Relaxed structures: Sc3Ta2NbC6

The outermost plane of Sc on both faces of a (010) film of Sc3Ta2NbC6 was replaced by Y, Zr or Hf. The film has 36 atoms in its cell. They relaxed, at the in-plane lattice that an earlier step gave it.

A (010) film of Sc3Ta2NbC6, about 14 Å thick ({11-20} on the underlying hexagonal axes), relaxed in PBEsol:
36
Lattice="5.5672 0 0 -1.8082 5.1867 0 0 0 25.6952" pbc="T T F"
Sc 0 0 6.52
C 3.541 1.336 6.517
C 0.218 3.85 6.517
Ta 1.879 2.593 6.731
Nb 2.784 0 8.016
C 0.979 1.317 8.04
C 2.78 3.87 8.04
Sc -0.904 2.593 8.082
Sc 0 0 9.671
C 3.653 1.275 9.676
C 0.106 3.912 9.676
Ta 1.879 2.593 9.761
C 1.008 1.321 11.244
C 2.751 3.866 11.244
Ta 2.784 0 11.253
Sc -0.904 2.593 11.268
Sc 0 0 12.848
C 3.659 1.267 12.848
Nb 1.879 2.593 12.848
C 0.1 3.92 12.848
Ta 2.784 0 14.442
Sc -0.904 2.593 14.427
C 1.008 1.321 14.451
C 2.751 3.866 14.451
Ta 1.879 2.593 15.934
Sc 0 0 16.024
C 3.653 1.275 16.02
C 0.106 3.912 16.02
Sc -0.904 2.593 17.613
Nb 2.784 0 17.679
C 0.979 1.317 17.655
C 2.78 3.87 17.655
Ta 1.879 2.593 18.964
Sc 0 0 19.175
C 3.541 1.336 19.178
C 0.218 3.85 19.178

A (010) film of Sc3Ta2NbC6, about 14 Å thick ({11-20} on the underlying hexagonal axes), relaxed in r2SCAN:
36
Lattice="5.5672 0 0 -1.8082 5.1867 0 0 0 25.6952" pbc="T T F"
Sc 0 0 6.435
C 3.537 1.337 6.443
C 0.222 3.85 6.443
Ta 1.879 2.593 6.668
Nb 2.784 0 7.94
C 0.981 1.317 7.978
Sc -0.904 2.593 8.031
C 2.778 3.87 7.978
Sc 0 0 9.63
C 3.65 1.274 9.644
C 0.109 3.912 9.644
Ta 1.879 2.593 9.733
Ta 2.784 0 11.23
C 1.014 1.324 11.221
C 2.745 3.863 11.221
Sc -0.904 2.593 11.251
Sc 0 0 12.848
C 3.655 1.264 12.848
Nb 1.879 2.593 12.848
C 0.104 3.923 12.848
Sc -0.904 2.593 14.444
Ta 2.784 0 14.465
C 1.014 1.324 14.474
C 2.745 3.863 14.474
Ta 1.879 2.593 15.963
Sc 0 0 16.065
C 3.65 1.274 16.051
C 0.109 3.912 16.051
C 0.981 1.317 17.717
Sc -0.904 2.593 17.664
C 2.778 3.87 17.717
Nb 2.784 0 17.755
Ta 1.879 2.593 19.027
Sc 0 0 19.261
C 3.537 1.337 19.252
C 0.222 3.85 19.252

A (010) film of Sc3Ta2NbC6, about 14 Å thick ({11-20} on the underlying hexagonal axes), with Y for the outermost Sc, relaxed in PBEsol:
36
Lattice="5.5672 0 0 -1.8082 5.1867 0 0 0 25.6595" pbc="T T F"
Y 0 0 6.248
C 3.502 1.356 6.475
C 0.257 3.831 6.475
Ta 1.879 2.593 6.729
Nb 2.784 0 8.024
C 0.983 1.319 8.037
C 2.776 3.867 8.037
Sc -0.904 2.593 8.069
Sc 0 0 9.641
C 3.657 1.27 9.654
Ta 1.879 2.593 9.741
C 0.102 3.917 9.654
Ta 2.784 0 11.24
C 1.008 1.321 11.228
C 2.751 3.866 11.228
Sc -0.904 2.593 11.25
Sc 0 0 12.83
C 3.66 1.266 12.83
Nb 1.879 2.593 12.83
C 0.099 3.921 12.83
Ta 2.784 0 14.42
C 1.008 1.321 14.431
Sc -0.904 2.593 14.409
C 2.751 3.866 14.431
Ta 1.879 2.593 15.918
Sc 0 0 16.019
C 3.657 1.27 16.006
C 0.102 3.917 16.006
Nb 2.784 0 17.636
C 0.983 1.319 17.622
Sc -0.904 2.593 17.59
C 2.776 3.867 17.622
Ta 1.879 2.593 18.931
C 3.502 1.356 19.184
C 0.257 3.831 19.184
Y 0 0 19.412

A (010) film of Sc3Ta2NbC6, about 14 Å thick ({11-20} on the underlying hexagonal axes), with Y for the outermost Sc, relaxed in r2SCAN:
36
Lattice="5.5672 0 0 -1.8082 5.1867 0 0 0 25.6595" pbc="T T F"
Y 0 0 6.151
C 3.496 1.359 6.402
C 0.263 3.828 6.402
Ta 1.879 2.593 6.672
Nb 2.784 0 7.949
C 0.985 1.32 7.98
Sc -0.904 2.593 8.017
C 2.774 3.867 7.98
Sc 0 0 9.599
C 3.654 1.269 9.622
C 0.105 3.918 9.622
Ta 1.879 2.593 9.712
Ta 2.784 0 11.216
C 1.015 1.324 11.206
Sc -0.904 2.593 11.232
C 2.744 3.862 11.206
Sc 0 0 12.83
C 3.656 1.263 12.83
Nb 1.879 2.593 12.83
C 0.103 3.924 12.83
Ta 2.784 0 14.443
Sc -0.904 2.593 14.427
C 1.015 1.324 14.453
C 2.744 3.862 14.453
Ta 1.879 2.593 15.947
C 3.654 1.269 16.037
C 0.105 3.918 16.037
Sc 0 0 16.06
Sc -0.904 2.593 17.642
Nb 2.784 0 17.71
C 0.985 1.32 17.679
C 2.774 3.867 17.679
Ta 1.879 2.593 18.987
C 3.496 1.359 19.257
C 0.263 3.828 19.257
Y 0 0 19.509

A (010) film of Sc3Ta2NbC6, about 14 Å thick ({11-20} on the underlying hexagonal axes), with Zr for the outermost Sc, relaxed in PBEsol:
36
Lattice="5.5672 0 0 -1.8082 5.1867 0 0 0 25.6595" pbc="T T F"
Zr 0 0 6.516
C 3.57 1.328 6.488
C 0.189 3.859 6.488
Ta 1.879 2.593 6.705
Nb 2.784 0 8.026
C 0.969 1.3 8.014
C 2.79 3.886 8.014
Sc -0.904 2.593 8.071
Sc 0 0 9.672
C 3.65 1.277 9.66
Ta 1.879 2.593 9.746
C 0.109 3.91 9.66
Ta 2.784 0 11.243
C 1.006 1.321 11.23
C 2.753 3.866 11.23
Sc -0.904 2.593 11.253
Sc 0 0 12.83
C 3.66 1.266 12.83
Nb 1.879 2.593 12.83
C 0.099 3.92 12.83
Ta 2.784 0 14.417
C 1.006 1.321 14.43
Sc -0.904 2.593 14.407
C 2.753 3.866 14.43
Ta 1.879 2.593 15.914
Sc 0 0 15.987
C 3.65 1.277 15.999
C 0.109 3.91 15.999
Nb 2.784 0 17.634
C 0.969 1.3 17.646
Sc -0.904 2.593 17.588
C 2.79 3.886 17.646
Ta 1.879 2.593 18.955
Zr 0 0 19.144
C 3.57 1.328 19.171
C 0.189 3.859 19.171

A (010) film of Sc3Ta2NbC6, about 14 Å thick ({11-20} on the underlying hexagonal axes), with Zr for the outermost Sc, relaxed in r2SCAN:
36
Lattice="5.5672 0 0 -1.8082 5.1867 0 0 0 25.6595" pbc="T T F"
Zr 0 0 6.432
C 3.562 1.332 6.41
C 0.197 3.855 6.41
Ta 1.879 2.593 6.643
C 0.968 1.296 7.944
C 2.791 3.891 7.944
Nb 2.784 0 7.96
Sc -0.904 2.593 8.018
Sc 0 0 9.632
C 3.644 1.276 9.624
C 0.115 3.91 9.624
Ta 1.879 2.593 9.726
Ta 2.784 0 11.225
C 1.012 1.324 11.205
Sc -0.904 2.593 11.237
C 2.747 3.863 11.205
Sc 0 0 12.83
C 3.657 1.262 12.83
Nb 1.879 2.593 12.83
C 0.102 3.924 12.83
Ta 2.784 0 14.435
Sc -0.904 2.593 14.423
C 1.012 1.324 14.455
C 2.747 3.863 14.455
Ta 1.879 2.593 15.934
Sc 0 0 16.028
C 3.644 1.276 16.036
C 0.115 3.91 16.036
Sc -0.904 2.593 17.641
Nb 2.784 0 17.7
C 0.968 1.296 17.715
C 2.791 3.891 17.715
Ta 1.879 2.593 19.017
Zr 0 0 19.227
C 3.562 1.332 19.249
C 0.197 3.855 19.249

A (010) film of Sc3Ta2NbC6, about 14 Å thick ({11-20} on the underlying hexagonal axes), with Hf for the outermost Sc, relaxed in PBEsol:
36
Lattice="5.5672 0 0 -1.8082 5.1867 0 0 0 25.6595" pbc="T T F"
C 3.584 1.32 6.482
C 0.175 3.867 6.482
Hf 0 0 6.561
Ta 1.879 2.593 6.698
Nb 2.784 0 8.027
C 0.968 1.299 8.009
C 2.791 3.887 8.009
Sc -0.904 2.593 8.069
Sc 0 0 9.679
C 3.649 1.277 9.658
Ta 1.879 2.593 9.745
C 0.11 3.91 9.658
Ta 2.784 0 11.244
C 1.006 1.321 11.229
C 2.753 3.865 11.229
Sc -0.904 2.593 11.253
Sc 0 0 12.83
C 3.661 1.266 12.83
Nb 1.879 2.593 12.83
C 0.098 3.92 12.83
Ta 2.784 0 14.416
C 1.006 1.321 14.431
Sc -0.904 2.593 14.406
C 2.753 3.865 14.431
Ta 1.879 2.593 15.914
Sc 0 0 15.98
C 3.649 1.277 16.001
C 0.11 3.91 16.001
Nb 2.784 0 17.633
Sc -0.904 2.593 17.59
C 0.968 1.299 17.651
C 2.791 3.887 17.651
Ta 1.879 2.593 18.961
Hf 0 0 19.099
C 3.584 1.32 19.177
C 0.175 3.867 19.177

A (010) film of Sc3Ta2NbC6, about 14 Å thick ({11-20} on the underlying hexagonal axes), with Hf for the outermost Sc, relaxed in r2SCAN:
36
Lattice="5.5672 0 0 -1.8082 5.1867 0 0 0 25.6595" pbc="T T F"
C 3.578 1.323 6.404
C 0.181 3.864 6.404
Hf 0 0 6.483
Ta 1.879 2.593 6.635
C 0.967 1.295 7.937
C 2.792 3.892 7.937
Nb 2.784 0 7.96
Sc -0.904 2.593 8.017
Sc 0 0 9.64
C 3.644 1.276 9.621
C 0.115 3.91 9.621
Ta 1.879 2.593 9.727
Ta 2.784 0 11.226
C 1.012 1.324 11.204
Sc -0.904 2.593 11.237
C 2.747 3.863 11.204
Sc 0 0 12.83
C 3.658 1.262 12.83
Nb 1.879 2.593 12.83
C 0.101 3.925 12.83
Ta 2.784 0 14.433
Sc -0.904 2.593 14.422
C 1.012 1.324 14.456
C 2.747 3.863 14.456
Ta 1.879 2.593 15.933
Sc 0 0 16.019
C 3.644 1.276 16.038
C 0.115 3.91 16.038
Sc -0.904 2.593 17.643
Nb 2.784 0 17.699
C 0.967 1.295 17.722
C 2.792 3.892 17.722
Ta 1.879 2.593 19.024
Hf 0 0 19.177
C 3.578 1.323 19.256
C 0.181 3.864 19.256
